Crystal record: Ta3Nb4VN8 (Cm)

The starting structure is that of NbN (P-6m2), with 3/8 of the Nb replaced by Ta and 1/8 of the Nb replaced by V in one ordered arrangement.

Our DFT code relaxed the cell in r2SCAN, with our DFT code's soft PAW datasets, plane waves to 500 eV, Gaussian smearing of 0.1 eV. A copy was also relaxed with the machine-learned potential SevenNet-l3i5.

Computing times, on virtual CPUs of a shared Intel Xeon (Granite Rapids) server
Method | k-points | One run
r2SCAN (our DFT code) | 10×4×10 | 2.5 min on 6 CPUs
r2SCAN (VASP) | 10×4×10 | not given
SevenNet-l3i5 | n/a | under 1 s on 1 CPU
One run is the wall time to compute the 16-atom cell from scratch, at fixed geometry with those k-points, plus any analysis of its bands, orbitals and charges, which differs between methods.

The density of states is a broadened average over interpolated bands, and can be 20% or more from the value at the Fermi level itself.

data_Ta3Nb4VN8
_symmetry_space_group_name_H-M 'Cm'
_symmetry_Int_Tables_number 8
_cell_length_a 16.228
_cell_length_b 2.927
_cell_length_c 7.626
_cell_angle_alpha 90
_cell_angle_beta 111
_cell_angle_gamma 90
loop_
_atom_site_label
_atom_site_fract_x
_atom_site_fract_y
_atom_site_fract_z
N1 0.458 0 0.0381
N2 0.8351 0 0.1662
N3 0.2067 0 0.2897
N4 0.5825 0 0.4155
N5 0.9596 0 0.5488
N6 0.3357 0 0.6708
N7 0.7092 0 0.7918
N8 0.0795 0 0.9127
V1 0.4798 0 0.7697
Nb1 0.2297 0 0.0205
Nb2 0.3556 0 0.4005
Nb3 0.7289 0 0.5205
Nb4 0.1024 0 0.6487
Ta1 0.8558 0 0.8941
Ta2 0.6022 0 0.1405
Ta3 0.9791 0 0.2719

Property | r2SCAN | SevenNet-l3i5
Formation energy (eV/atom) | −1.317 | −1.088
Volume per atom (Å³) | 10.57 | 10.84
Bulk modulus (GPa) | n/a | 305
Density of states within 0.4 eV of E_F (states/eV per atom) | 0.09 | n/a

It has no band gap in r2SCAN, and the states at the Fermi level are mainly Nb d, Ta d and V d.

At 0 K, SevenNet-l3i5 finds no imaginary vibration in a supercell of 64 atoms.